Relaxed structures: La2SeSTe4

One point defect at a time was put into a sheet of La2SeSTe4: La vacancy (next to 4 S, 1 Se and 4 Te); Se vacancy. The perfect cell has 32 atoms. Its lattice was held, and the atoms relaxed.

A sheet of La2SeSTe4, relaxed in r2SCAN:
32
Lattice="8.6059 0 0 0 8.6059 0 0 0 22.0853" pbc="T T F"
Te 2.151 0 6.53
Te 6.454 0 6.53
Te 0 2.151 6.53
Te 4.303 2.151 6.53
Te 2.151 4.303 6.53
Te 6.454 4.303 6.53
Te 0 6.454 6.53
Te 4.303 6.454 6.53
La 0 0 9.228
La 4.303 0 9.228
La 0 4.303 9.228
La 4.303 4.303 9.228
S 2.151 2.151 9.874
S 6.454 2.151 9.874
S 2.151 6.454 9.874
S 6.454 6.454 9.874
Se 0 0 12.218
Se 4.303 0 12.218
Se 0 4.303 12.218
Se 4.303 4.303 12.218
La 2.151 2.151 12.823
La 6.454 2.151 12.823
La 2.151 6.454 12.823
La 6.454 6.454 12.823
Te 2.151 0 15.553
Te 6.454 0 15.553
Te 0 2.151 15.553
Te 4.303 2.151 15.553
Te 2.151 4.303 15.553
Te 6.454 4.303 15.553
Te 0 6.454 15.553
Te 4.303 6.454 15.553

A sheet of La2SeSTe4, relaxed in PBEsol:
32
Lattice="8.4979 0 0 0 8.4979 0 0 0 22.0853" pbc="T T F"
Te 2.124 0 6.619
Te 6.373 0 6.619
Te 0 2.124 6.619
Te 4.249 2.124 6.619
Te 2.124 4.249 6.619
Te 6.373 4.249 6.619
Te 0 6.373 6.619
Te 4.249 6.373 6.619
La 0 0 9.272
La 4.249 0 9.272
La 0 4.249 9.272
La 4.249 4.249 9.272
S 2.124 2.124 9.87
S 6.373 2.124 9.87
S 2.124 6.373 9.87
S 6.373 6.373 9.87
Se 0 0 12.227
Se 4.249 0 12.227
Se 0 4.249 12.227
Se 4.249 4.249 12.227
La 2.124 2.124 12.781
La 6.373 2.124 12.781
La 2.124 6.373 12.781
La 6.373 6.373 12.781
Te 2.124 0 15.461
Te 6.373 0 15.461
Te 0 2.124 15.461
Te 4.249 2.124 15.461
Te 2.124 4.249 15.461
Te 6.373 4.249 15.461
Te 0 6.373 15.461
Te 4.249 6.373 15.461

A neutral La vacancy (next to 4 S, 1 Se and 4 Te) in a sheet of La2SeSTe4, 32-atom cell, relaxed in r2SCAN:
31
Lattice="8.6059 0 0 0 8.6059 0 0 0 22.0853" pbc="T T F"
Te 4.303 2.128 6.355
Te 2.128 4.303 6.355
Te 6.478 4.303 6.355
Te 4.303 6.478 6.355
Te 2.154 0 6.532
Te 6.452 0 6.532
Te 0 2.154 6.532
Te 0 6.452 6.532
La 4.303 0 9.318
La 0 4.303 9.318
La 4.303 4.303 9.35
S 2.292 2.292 9.894
S 6.314 2.292 9.894
S 2.292 6.314 9.894
S 6.314 6.314 9.894
Se 0 0 12.203
Se 4.303 0 12.264
Se 0 4.303 12.264
Se 4.303 4.303 12.355
La 2.133 2.133 12.739
La 6.473 2.133 12.739
La 2.133 6.473 12.739
La 6.473 6.473 12.739
Te 2.169 0 15.605
Te 6.437 0 15.605
Te 4.303 2.131 15.609
Te 0 2.169 15.605
Te 2.131 4.303 15.609
Te 6.475 4.303 15.609
Te 0 6.437 15.605
Te 4.303 6.475 15.609

A neutral La vacancy (next to 4 S, 1 Se and 4 Te) in a sheet of La2SeSTe4, 32-atom cell, relaxed in PBEsol:
31
Lattice="8.4979 0 0 0 8.4979 0 0 0 22.0853" pbc="T T F"
Te 4.249 2.104 6.47
Te 2.104 4.249 6.47
Te 6.393 4.249 6.47
Te 4.249 6.393 6.47
Te 2.12 0 6.662
Te 6.378 0 6.662
Te 0 2.12 6.662
Te 0 6.378 6.662
La 4.249 0 9.358
La 0 4.249 9.358
La 4.249 4.249 9.359
S 2.257 2.257 9.891
S 6.241 2.257 9.891
S 2.257 6.241 9.891
S 6.241 6.241 9.891
Se 0 0 12.184
Se 4.249 0 12.271
Se 0 4.249 12.271
Se 4.249 4.249 12.335
La 2.11 2.11 12.713
La 6.388 2.11 12.713
La 2.11 6.388 12.713
La 6.388 6.388 12.713
Te 2.137 0 15.487
Te 6.361 0 15.487
Te 0 2.137 15.487
Te 4.249 2.11 15.495
Te 2.11 4.249 15.495
Te 6.388 4.249 15.495
Te 0 6.361 15.487
Te 4.249 6.388 15.495

A neutral Se vacancy in a sheet of La2SeSTe4, 32-atom cell, relaxed in r2SCAN:
31
Lattice="8.6059 0 0 0 8.6059 0 0 0 22.0853" pbc="T T F"
Te 2.154 0 6.565
Te 6.452 0 6.565
Te 4.303 2.149 6.595
Te 0 2.154 6.565
Te 2.149 4.303 6.595
Te 6.457 4.303 6.595
Te 0 6.452 6.565
Te 4.303 6.457 6.595
La 0 0 9.132
La 4.303 0 9.238
La 0 4.303 9.238
La 4.303 4.303 9.195
S 2.094 2.094 9.942
S 6.511 2.094 9.942
S 2.094 6.511 9.942
S 6.511 6.511 9.942
Se 4.303 0 12.218
Se 0 4.303 12.218
Se 4.303 4.303 12.201
La 2.211 2.211 12.855
La 6.395 2.211 12.855
La 2.211 6.395 12.855
La 6.395 6.395 12.855
Te 2.143 0 15.401
Te 6.463 0 15.401
Te 0 2.143 15.401
Te 0 6.463 15.401
Te 4.303 2.155 15.536
Te 2.155 4.303 15.536
Te 6.451 4.303 15.536
Te 4.303 6.451 15.536

A neutral Se vacancy in a sheet of La2SeSTe4, 32-atom cell, relaxed in PBEsol:
31
Lattice="8.4979 0 0 0 8.4979 0 0 0 22.0853" pbc="T T F"
Te 2.126 0 6.659
Te 6.372 0 6.659
Te 0 2.126 6.659
Te 4.249 2.121 6.671
Te 2.121 4.249 6.671
Te 6.377 4.249 6.671
Te 0 6.372 6.659
Te 4.249 6.377 6.671
La 0 0 9.203
La 4.249 4.249 9.246
La 4.249 0 9.277
La 0 4.249 9.277
S 2.08 2.08 9.924
S 6.417 2.08 9.924
S 2.08 6.417 9.924
S 6.417 6.417 9.924
Se 4.249 0 12.227
Se 0 4.249 12.227
Se 4.249 4.249 12.22
La 2.174 2.174 12.8
La 6.324 2.174 12.8
La 2.174 6.324 12.8
La 6.324 6.324 12.8
Te 2.118 0 15.33
Te 6.38 0 15.33
Te 0 2.118 15.33
Te 0 6.38 15.33
Te 4.249 2.125 15.448
Te 2.125 4.249 15.448
Te 6.373 4.249 15.448
Te 4.249 6.373 15.448
